Relaxed structures: InSbO2S2

In InSbO2S2, every S atom was replaced by Se or Te. Each began in the structure of InSbO2S2, and the atoms and the lattice relaxed within its symmetry.

InSbO2Se2 (Cmmm), held on the lattice of InSbO2S2, relaxed in PBE (VASP):
{"group": "Cmmm", "cell": {"a": 6.761, "b": 9.14, "c": 3.51}, "sites": [["In", "2a", 0, 0, 0], ["O", "4h", 0.1946, 0, 0.5], ["Sb", "2c", 0, 0.5, 0.5], ["Se", "4i", 0, 0.2976, 0]]}
